Relaxed structures: Ru5PdGa6

In Ru5PdGa6, one Ga atom in 12 (next to 6 Ga, 1 Pd and 7 Ru) was replaced by Zn, Cd or Pb. All runs used one cell of 24 atoms, in which the atoms and the lattice relaxed.

Ru5PdGa6 (C2/m), relaxed in r2SCAN:
{"group": "C2/m", "cell": {"a": 7.369, "b": 12.741, "c": 4.248, "beta": 125.19}, "sites": [["Ga", "4i", 0.2371, 0, 0.737], ["Ga", "8j", 0.2435, 0.1703, 0.2435], ["Pd", "2d", 0, 0.5, 0.5], ["Ru", "2a", 0, 0, 0], ["Ru", "4g", 0, 0.3417, 0], ["Ru", "4h", 0, 0.1696, 0.5]]}

Ru5PdGa6 (C2/m), relaxed in PBEsol:
{"group": "C2/m", "cell": {"a": 7.343, "b": 12.707, "c": 4.235, "beta": 125.21}, "sites": [["Ga", "4i", 0.2384, 0, 0.7383], ["Ga", "8j", 0.2443, 0.17, 0.2442], ["Pd", "2d", 0, 0.5, 0.5], ["Ru", "2a", 0, 0, 0], ["Ru", "4g", 0, 0.3412, 0], ["Ru", "4h", 0, 0.1692, 0.5]]}

Ru5PdGa6 (C2/m), relaxed in HSE06:
{"group": "C2/m", "cell": {"a": 7.359, "b": 12.716, "c": 4.239, "beta": 125.15}, "sites": [["Ga", "4i", 0.2357, 0, 0.7356], ["Ga", "8j", 0.2427, 0.1708, 0.2427], ["Pd", "2d", 0, 0.5, 0.5], ["Ru", "2a", 0, 0, 0], ["Ru", "4g", 0, 0.3419, 0], ["Ru", "4h", 0, 0.1697, 0.5]]}

Zn substituting for Ga (next to 6 Ga, 1 Pd and 7 Ru) in Ru5PdGa6 (C2/m), 1 in 12, relaxed in r2SCAN:
24
Lattice="-2.1249 -3.0137 -6.3665 2.1256 3.0067 -6.3634 4.2529 -6.0222 -0.0036" pbc="T T T"
Ru 2.098 -3.005 -10.707
Zn 4.253 -4.551 -10.583
Ga 0.002 -1.443 -10.56
Ga 2.146 -4.482 -8.554
Ru 0.004 -3.016 -8.518
Ru 4.25 -2.999 -8.502
Ga 2.125 -1.546 -8.527
Ru -0.001 -0.013 -8.375
Pd 2.126 -6.022 -6.366
Ga 0.008 -4.447 -6.374
Ga 4.245 -4.449 -6.366
Ru 2.125 -3.007 -6.373
Pd 2.128 -0.008 -6.373
Ru 2.127 2.973 -6.382
Ga -0.019 -1.583 -6.348
Ga 4.273 -1.585 -6.347
Ru 0.029 0.009 -4.337
Ga 2.126 -4.507 -4.202
Ru 0.026 -3.023 -4.214
Ru 4.228 -3.026 -4.212
Ga 2.127 -1.545 -4.198
Ga 4.254 -4.556 -2.163
Ga -0.019 -1.471 -2.191
Ru 2.128 -3.009 -2.022

Zn substituting for Ga (next to 6 Ga, 1 Pd and 7 Ru) in Ru5PdGa6 (C2/m), 1 in 12, relaxed in PBEsol:
24
Lattice="-2.1188 -3.0011 -6.3466 2.1194 2.9948 -6.3438 4.2402 -5.9973 -0.0032" pbc="T T T"
Ru 2.094 -2.992 -10.662
Zn 4.24 -4.528 -10.552
Ga 0.002 -1.441 -10.533
Ga 2.14 -4.469 -8.521
Ru 0.004 -3.005 -8.486
Ru 4.237 -2.986 -8.47
Ga 2.118 -1.533 -8.495
Ru -0.001 -0.013 -8.36
Ga 0.007 -4.439 -6.353
Ru 2.119 -2.995 -6.353
Pd 2.122 -0.006 -6.351
Ru 2.121 2.965 -6.362
Pd 2.119 -5.997 -6.347
Ga 4.234 -4.439 -6.346
Ga -0.018 -1.567 -6.329
Ga 4.26 -1.567 -6.327
Ru 0.027 0.009 -4.314
Ga 2.12 -4.495 -4.194
Ru 0.025 -3.011 -4.207
Ru 4.216 -3.013 -4.205
Ga 2.12 -1.532 -4.191
Ga 4.242 -4.531 -2.151
Ga -0.019 -1.47 -2.178
Ru 2.121 -2.996 -2.028

Zn substituting for Ga (next to 6 Ga, 1 Pd and 7 Ru) in Ru5PdGa6 (C2/m), 1 in 12, relaxed in HSE06:
24
Lattice="-2.1198 -3.0137 -6.3583 2.1201 3.0061 -6.3547 4.2438 -6.0226 -0.0037" pbc="T T T"
Ru 2.088 -3.004 -10.703
Zn 4.243 -4.557 -10.564
Ga 0.002 -1.435 -10.537
Ga 2.142 -4.474 -8.554
Ru 0.004 -3.015 -8.511
Ru 4.241 -2.998 -8.495
Ga 2.12 -1.555 -8.524
Ru -0.002 -0.015 -8.351
Pd 2.121 -6.021 -6.359
Ga 0.009 -4.435 -6.366
Ga 4.235 -4.438 -6.358
Ru 2.121 -3.007 -6.364
Pd 2.123 -0.009 -6.366
Ru 2.122 2.967 -6.375
Ga -0.019 -1.597 -6.338
Ga 4.263 -1.598 -6.338
Ru 0.034 0.011 -4.341
Ga 2.121 -4.501 -4.188
Ru 0.03 -3.025 -4.203
Ru 4.214 -3.029 -4.201
Ga 2.122 -1.552 -4.183
Ga 4.245 -4.563 -2.168
Ga -0.019 -1.463 -2.198
Ru 2.123 -3.008 -2.009

Cd substituting for Ga (next to 6 Ga, 1 Pd and 7 Ru) in Ru5PdGa6 (C2/m), 1 in 12, relaxed in r2SCAN:
24
Lattice="-2.1383 -3.035 -6.4005 2.1401 3.0245 -6.3961 4.2827 -6.0626 -0.0056" pbc="T T T"
Ru 2.053 -2.997 -10.765
Cd 4.284 -4.567 -10.661
Ga 0.003 -1.437 -10.607
Ga 2.155 -4.499 -8.611
Ru 0.005 -3.039 -8.557
Ga 2.134 -1.558 -8.559
Ru 4.28 -2.982 -8.49
Ru 0.002 -0.039 -8.376
Pd 2.137 -6.014 -6.455
Ru 2.142 2.936 -6.461
Ga 0.014 -4.479 -6.422
Ga 4.269 -4.48 -6.396
Ru 2.142 -3.024 -6.412
Ga -0.015 -1.612 -6.372
Ga 4.299 -1.586 -6.363
Pd 2.145 -0.015 -6.415
Ru 0.093 0.033 -4.362
Ga 2.141 -4.565 -4.22
Ru 0.082 -3.08 -4.24
Ru 4.2 -3.078 -4.229
Ga 2.142 -1.557 -4.218
Ga 4.291 -4.59 -2.17
Ga -0.01 -1.494 -2.218
Ru 2.139 -3.029 -2.036

Cd substituting for Ga (next to 6 Ga, 1 Pd and 7 Ru) in Ru5PdGa6 (C2/m), 1 in 12, relaxed in PBEsol:
24
Lattice="-2.1312 -3.0219 -6.3795 2.1328 3.0131 -6.3759 4.2675 -6.0375 -0.0046" pbc="T T T"
Ru 2.047 -2.982 -10.719
Cd 4.269 -4.546 -10.625
Ga 0.003 -1.431 -10.58
Ga 2.149 -4.487 -8.579
Ru 0.005 -3.028 -8.524
Ru 4.265 -2.97 -8.454
Ga 2.127 -1.544 -8.526
Ru 0.003 -0.04 -8.358
Pd 2.129 -5.99 -6.433
Ga 0.012 -4.47 -6.401
Ga 4.256 -4.471 -6.375
Ru 2.134 -3.012 -6.394
Pd 2.138 -0.01 -6.391
Ru 2.134 2.933 -6.443
Ga -0.015 -1.594 -6.348
Ga 4.284 -1.566 -6.339
Ru 0.09 0.035 -4.337
Ga 2.134 -4.555 -4.212
Ru 0.083 -3.068 -4.233
Ru 4.185 -3.065 -4.222
Ga 2.134 -1.544 -4.212
Ga 4.275 -4.564 -2.158
Ga -0.013 -1.494 -2.207
Ru 2.131 -3.018 -2.041

Cd substituting for Ga (next to 6 Ga, 1 Pd and 7 Ru) in Ru5PdGa6 (C2/m), 1 in 12, relaxed in HSE06:
24
Lattice="-2.1339 -3.0335 -6.3913 2.1349 3.0205 -6.3855 4.2742 -6.0578 -0.0065" pbc="T T T"
Ru 2.05 -3.002 -10.759
Cd 4.275 -4.57 -10.645
Ga 0.003 -1.438 -10.584
Ga 2.148 -4.49 -8.604
Ru 0.004 -3.034 -8.552
Ga 2.131 -1.568 -8.554
Ru 4.271 -2.985 -8.492
Ru 0.001 -0.04 -8.357
Pd 2.134 -6.01 -6.443
Ga 0.016 -4.462 -6.411
Ga 4.26 -4.466 -6.389
Ru 2.137 -3.021 -6.399
Ga -0.014 -1.623 -6.364
Ga 4.289 -1.602 -6.36
Pd 2.14 -0.018 -6.405
Ru 2.137 2.929 -6.444
Ru 0.091 0.03 -4.362
Ga 2.136 -4.547 -4.205
Ru 0.077 -3.076 -4.225
Ru 4.196 -3.075 -4.217
Ga 2.136 -1.564 -4.202
Ga 4.28 -4.594 -2.173
Ga -0.008 -1.484 -2.218
Ru 2.136 -3.023 -2.021

Pb substituting for Ga (next to 6 Ga, 1 Pd and 7 Ru) in Ru5PdGa6 (C2/m), 1 in 12, relaxed in r2SCAN:
24
Lattice="-2.1446 -3.0412 -6.426 2.1449 3.0419 -6.4264 4.2928 -6.0854 0.0002" pbc="T T T"
Ru 2.084 -3.016 -10.827
Pb 4.294 -4.58 -10.69
Ga 0 -1.504 -10.655
Ga 2.104 -4.505 -8.606
Ru -0.004 -3.039 -8.595
Ga 2.14 -1.563 -8.603
Ru 4.291 -2.999 -8.549
Ru 0.009 -0.026 -8.409
Pd 2.145 -6.021 -6.495
Ru 2.143 2.992 -6.476
Ga 0.002 -4.482 -6.436
Ga 4.291 -4.482 -6.424
Ru 2.15 -3.049 -6.428
Ga 0.037 -1.623 -6.436
Ga 4.256 -1.59 -6.432
Pd 2.147 -0.004 -6.431
Ru 0.063 0.024 -4.403
Ga 2.147 -4.51 -4.221
Ru 0.054 -3.078 -4.248
Ru 4.239 -3.075 -4.241
Ga 2.145 -1.563 -4.229
Ga 4.299 -4.607 -2.185
Ga 0.041 -1.502 -2.178
Ru 2.145 -3.042 -2.028

Pb substituting for Ga (next to 6 Ga, 1 Pd and 7 Ru) in Ru5PdGa6 (C2/m), 1 in 12, relaxed in PBEsol:
24
Lattice="-2.1368 -3.0307 -6.4077 2.1373 3.0318 -6.4083 4.2784 -6.0656 0.0003" pbc="T T T"
Ru 2.078 -3.002 -10.79
Pb 4.279 -4.564 -10.66
Ga 0.001 -1.496 -10.629
Ga 2.101 -4.494 -8.581
Ru -0.004 -3.027 -8.569
Ga 2.133 -1.554 -8.574
Ru 4.277 -2.99 -8.519
Ru 0.009 -0.027 -8.393
Pd 2.139 -6.004 -6.475
Ru 2.135 2.981 -6.458
Ga 0.003 -4.474 -6.42
Ga 4.276 -4.476 -6.406
Ru 2.143 -3.039 -6.41
Ga 0.034 -1.61 -6.414
Ga 4.245 -1.575 -6.41
Pd 2.139 -0.002 -6.412
Ru 0.063 0.026 -4.383
Ga 2.14 -4.507 -4.215
Ru 0.056 -3.07 -4.24
Ru 4.222 -3.064 -4.233
Ga 2.138 -1.553 -4.223
Ga 4.284 -4.587 -2.175
Ga 0.038 -1.501 -2.171
Ru 2.138 -3.035 -2.031

Pb substituting for Ga (next to 6 Ga, 1 Pd and 7 Ru) in Ru5PdGa6 (C2/m), 1 in 12, relaxed in HSE06:
24
Lattice="-2.1409 -3.0344 -6.4096 2.1412 3.0346 -6.4098 4.2839 -6.0703 0" pbc="T T T"
Ru 2.086 -3.013 -10.797
Pb 4.285 -4.571 -10.659
Ga 0 -1.503 -10.623
Ga 2.1 -4.494 -8.585
Ru -0.002 -3.034 -8.573
Ga 2.136 -1.563 -8.59
Ru 4.282 -2.998 -8.534
Ru 0.007 -0.022 -8.394
Pd 2.14 -6.014 -6.473
Ru 2.14 2.993 -6.454
Ga 0.001 -4.464 -6.416
Ga 4.284 -4.465 -6.408
Ru 2.145 -3.042 -6.41
Ga 0.036 -1.624 -6.424
Ga 4.247 -1.596 -6.419
Pd 2.143 -0.005 -6.413
Ru 0.056 0.02 -4.388
Ga 2.143 -4.489 -4.204
Ru 0.046 -3.067 -4.238
Ru 4.239 -3.064 -4.233
Ga 2.141 -1.563 -4.213
Ga 4.29 -4.6 -2.188
Ga 0.042 -1.491 -2.173
Ru 2.14 -3.034 -2.024
